Relaxed structures: Li2AgSn

In Li2AgSn, every Li atom was replaced by Sc or Ni. Each began in the structure of Li2AgSn, and the atoms and the lattice relaxed within its symmetry.

Li2AgSn (F-43m), relaxed in PBE (VASP):
{"group": "F-43m", "cell": {"a": 6.591}, "sites": [["Ag", "4d", 0.25, 0.25, 0.75], ["Li", "4b", 0, 0, 0.5], ["Li", "4c", 0.25, 0.25, 0.25], ["Sn", "4a", 0, 0, 0]]}

Li2AgSn (F-43m), relaxed in LDA (Quantum ESPRESSO):
{"group": "F-43m", "cell": {"a": 6.373}, "sites": [["Ag", "4d", 0.25, 0.25, 0.75], ["Li", "4b", 0, 0, 0.5], ["Li", "4c", 0.25, 0.25, 0.25], ["Sn", "4a", 0, 0, 0]]}

Li2AgSn (F-43m), relaxed in RPBE (SIESTA):
{"group": "F-43m", "cell": {"a": 6.695}, "sites": [["Ag", "4d", 0.25, 0.25, 0.75], ["Li", "4b", 0, 0, 0.5], ["Li", "4c", 0.25, 0.25, 0.25], ["Sn", "4a", 0, 0, 0]]}

Sc2AgSn (F-43m), unstable to distortion according to a learned potential, relaxed in LDA (Quantum ESPRESSO):
{"group": "F-43m", "cell": {"a": 6.817}, "sites": [["Ag", "4d", 0.25, 0.25, 0.75], ["Sc", "4b", 0, 0, 0.5], ["Sc", "4c", 0.25, 0.25, 0.25], ["Sn", "4a", 0, 0, 0]]}

Ni2AgSn (F-43m), unstable to distortion according to a learned potential, relaxed in LDA (Quantum ESPRESSO):
{"group": "F-43m", "cell": {"a": 6.058}, "sites": [["Ag", "4d", 0.25, 0.25, 0.75], ["Ni", "4b", 0, 0, 0.5], ["Ni", "4c", 0.25, 0.25, 0.25], ["Sn", "4a", 0, 0, 0]]}

Ni2AgSn (F-43m), unstable to distortion according to a learned potential, relaxed in RPBE (SIESTA):
{"group": "F-43m", "cell": {"a": 6.317}, "sites": [["Ag", "4d", 0.25, 0.25, 0.75], ["Ni", "4b", 0, 0, 0.5], ["Ni", "4c", 0.25, 0.25, 0.25], ["Sn", "4a", 0, 0, 0]]}

Sc2AgSn (F-43m), held on the lattice of Li2AgSn, relaxed in PBE (VASP):
{"group": "F-43m", "cell": {"a": 6.591}, "sites": [["Ag", "4d", 0.25, 0.25, 0.75], ["Sc", "4b", 0, 0, 0.5], ["Sc", "4c", 0.25, 0.25, 0.25], ["Sn", "4a", 0, 0, 0]]}

Sc2AgSn (F-43m), held on the lattice of Li2AgSn, relaxed in LDA (Quantum ESPRESSO):
{"group": "F-43m", "cell": {"a": 6.374}, "sites": [["Ag", "4d", 0.25, 0.25, 0.75], ["Sc", "4b", 0, 0, 0.5], ["Sc", "4c", 0.25, 0.25, 0.25], ["Sn", "4a", 0, 0, 0]]}
